Relaxed structures: NiCuGa4

In NiCuGa4, one Ni atom in 4 was replaced by Li, Zn or Au. All runs used one cell of 24 atoms, in which the atoms and the lattice relaxed.

NiCuGa4 (Fmmm), relaxed in r2SCAN (VASP) (doubtful: the k-mesh, or the interpolation on it, may be too coarse):
{"group": "Fmmm", "cell": {"a": 8.327, "b": 8.396, "c": 10.024}, "sites": [["Cu", "8e", 0.25, 0.25, 0], ["Ga", "16m", 0, 0.1607, 0.135], ["Ga", "16n", 0.1611, 0, 0.3653], ["Ni", "8f", 0.25, 0.25, 0.25]]}

NiCuGa4 (Fmmm), relaxed in PBEsol (VASP) (doubtful: the k-mesh, or the interpolation on it, may be too coarse):
{"group": "Fmmm", "cell": {"a": 8.295, "b": 8.349, "c": 10.023}, "sites": [["Cu", "8e", 0.25, 0.25, 0], ["Ga", "16m", 0, 0.1604, 0.1345], ["Ga", "16n", 0.1606, 0, 0.3657], ["Ni", "8f", 0.25, 0.25, 0.25]]}

NiCuGa4 (Fmmm), relaxed in GAM (VASP) (doubtful: the k-mesh, or the interpolation on it, may be too coarse):
{"group": "Fmmm", "cell": {"a": 8.368, "b": 8.396, "c": 10.344}, "sites": [["Cu", "8e", 0.25, 0.25, 0], ["Ga", "16m", 0, 0.1628, 0.365], ["Ga", "16n", 0.1631, 0, 0.135], ["Ni", "8f", 0.25, 0.25, 0.25]]}

Li substituting for Ni in NiCuGa4 (Fmmm), 1 in 4, relaxed in r2SCAN (VASP) (doubtful: the k-mesh, or the interpolation on it, may be too coarse):
{"group": "C222", "cell": {"a": 8.366, "b": 10.125, "c": 8.388}, "sites": [["Cu", "4g", 0, 0.2442, 0], ["Cu", "4h", 0, 0.2513, 0.5], ["Ga", "8l", 0.0835, 0.3846, 0.249], ["Ga", "8l", 0.0942, 0.1188, 0.2566], ["Ga", "8l", 0.243, 0.3815, 0.9106], ["Ga", "8l", 0.2496, 0.1151, 0.5887], ["Li", "2a", 0, 0, 0], ["Ni", "2b", 0, 0.5, 0], ["Ni", "2c", 0, 0.5, 0.5], ["Ni", "2d", 0, 0, 0.5]]}

Li substituting for Ni in NiCuGa4 (Fmmm), 1 in 4, relaxed in PBEsol (VASP) (doubtful: the k-mesh, or the interpolation on it, may be too coarse):
{"group": "C222", "cell": {"a": 8.332, "b": 10.113, "c": 8.345}, "sites": [["Cu", "4g", 0, 0.2447, 0], ["Cu", "4h", 0, 0.2513, 0.5], ["Ga", "8l", 0.0847, 0.3844, 0.249], ["Ga", "8l", 0.093, 0.1191, 0.2558], ["Ga", "8l", 0.2437, 0.3813, 0.9106], ["Ga", "8l", 0.2496, 0.1158, 0.5886], ["Li", "2a", 0, 0, 0], ["Ni", "2b", 0, 0.5, 0], ["Ni", "2c", 0, 0.5, 0.5], ["Ni", "2d", 0, 0, 0.5]]}

Li substituting for Ni in NiCuGa4 (Fmmm), 1 in 4, relaxed in GAM (VASP) (doubtful: the k-mesh, or the interpolation on it, may be too coarse):
{"group": "C222", "cell": {"a": 8.412, "b": 10.39, "c": 8.403}, "sites": [["Cu", "4g", 0, 0.2484, 0], ["Cu", "4h", 0, 0.2509, 0.5], ["Ga", "8l", 0.0836, 0.3849, 0.2494], ["Ga", "8l", 0.0897, 0.1167, 0.2532], ["Ga", "8l", 0.2466, 0.3836, 0.9112], ["Ga", "8l", 0.2497, 0.1156, 0.5844], ["Li", "2a", 0, 0, 0], ["Ni", "2b", 0, 0.5, 0], ["Ni", "2c", 0, 0.5, 0.5], ["Ni", "2d", 0, 0, 0.5]]}

Zn substituting for Ni in NiCuGa4 (Fmmm), 1 in 4, relaxed in r2SCAN (VASP) (doubtful: the k-mesh, or the interpolation on it, may be too coarse):
{"group": "C222", "cell": {"a": 8.566, "b": 9.934, "c": 8.425}, "sites": [["Cu", "4g", 0, 0.2449, 0], ["Cu", "4h", 0, 0.2518, 0.5], ["Ga", "8l", 0.0898, 0.3868, 0.2497], ["Ga", "8l", 0.0999, 0.1168, 0.2617], ["Ga", "8l", 0.2369, 0.3823, 0.9058], ["Ga", "8l", 0.2496, 0.3858, 0.5898], ["Ni", "2b", 0, 0.5, 0], ["Ni", "2c", 0, 0.5, 0.5], ["Ni", "2d", 0, 0, 0.5], ["Zn", "2a", 0, 0, 0]]}

Zn substituting for Ni in NiCuGa4 (Fmmm), 1 in 4, relaxed in PBEsol (VASP) (doubtful: the k-mesh, or the interpolation on it, may be too coarse):
{"group": "C222", "cell": {"a": 8.461, "b": 10.011, "c": 8.381}, "sites": [["Cu", "4g", 0, 0.2448, 0], ["Cu", "4h", 0, 0.2522, 0.5], ["Ga", "8l", 0.0884, 0.3856, 0.2495], ["Ga", "8l", 0.0983, 0.1186, 0.2613], ["Ga", "8l", 0.238, 0.3812, 0.9062], ["Ga", "8l", 0.2499, 0.1154, 0.5894], ["Ni", "2b", 0, 0.5, 0], ["Ni", "2c", 0, 0.5, 0.5], ["Ni", "2d", 0, 0, 0.5], ["Zn", "2a", 0, 0, 0]]}

Zn substituting for Ni in NiCuGa4 (Fmmm), 1 in 4, relaxed in GAM (VASP) (doubtful: the k-mesh, or the interpolation on it, may be too coarse):
{"group": "C222", "cell": {"a": 8.454, "b": 10.375, "c": 8.484}, "sites": [["Cu", "4g", 0, 0.2472, 0], ["Cu", "4h", 0, 0.2527, 0.5], ["Ga", "8l", 0.0852, 0.3859, 0.2493], ["Ga", "8l", 0.0919, 0.1182, 0.2595], ["Ga", "8l", 0.2407, 0.3824, 0.9067], ["Ga", "8l", 0.2492, 0.1152, 0.5854], ["Ni", "2b", 0, 0.5, 0], ["Ni", "2c", 0, 0.5, 0.5], ["Ni", "2d", 0, 0, 0.5], ["Zn", "2a", 0, 0, 0]]}

Au substituting for Ni in NiCuGa4 (Fmmm), 1 in 4, relaxed in r2SCAN (VASP) (doubtful: the k-mesh, or the interpolation on it, may be too coarse):
{"group": "C222", "cell": {"a": 8.567, "b": 10.036, "c": 8.452}, "sites": [["Au", "2a", 0, 0, 0], ["Cu", "4g", 0, 0.2544, 0], ["Cu", "4h", 0, 0.252, 0.5], ["Ga", "8l", 0.0906, 0.3873, 0.2509], ["Ga", "8l", 0.102, 0.1194, 0.2646], ["Ga", "8l", 0.2358, 0.382, 0.902], ["Ga", "8l", 0.2495, 0.3856, 0.5896], ["Ni", "2b", 0, 0.5, 0], ["Ni", "2c", 0, 0.5, 0.5], ["Ni", "2d", 0, 0, 0.5]]}

Au substituting for Ni in NiCuGa4 (Fmmm), 1 in 4, relaxed in PBEsol (VASP) (doubtful: the k-mesh, or the interpolation on it, may be too coarse):
{"group": "C222", "cell": {"a": 8.438, "b": 10.109, "c": 8.428}, "sites": [["Au", "2a", 0, 0, 0], ["Cu", "4g", 0, 0.2538, 0], ["Cu", "4h", 0, 0.2525, 0.5], ["Ga", "8l", 0.0891, 0.3863, 0.2504], ["Ga", "8l", 0.099, 0.1211, 0.2637], ["Ga", "8l", 0.237, 0.3808, 0.9019], ["Ga", "8l", 0.2498, 0.1154, 0.5891], ["Ni", "2b", 0, 0.5, 0], ["Ni", "2c", 0, 0.5, 0.5], ["Ni", "2d", 0, 0, 0.5]]}

Au substituting for Ni in NiCuGa4 (Fmmm), 1 in 4, relaxed in GAM (VASP) (doubtful: the k-mesh, or the interpolation on it, may be too coarse):
{"group": "C222", "cell": {"a": 8.507, "b": 10.444, "c": 8.51}, "sites": [["Au", "2a", 0, 0, 0], ["Cu", "4g", 0, 0.2525, 0], ["Cu", "4h", 0, 0.2536, 0.5], ["Ga", "8l", 0.0864, 0.3879, 0.2496], ["Ga", "8l", 0.0951, 0.1217, 0.2628], ["Ga", "8l", 0.2374, 0.3811, 0.9039], ["Ga", "8l", 0.2489, 0.1143, 0.5856], ["Ni", "2b", 0, 0.5, 0], ["Ni", "2c", 0, 0.5, 0.5], ["Ni", "2d", 0, 0, 0.5]]}
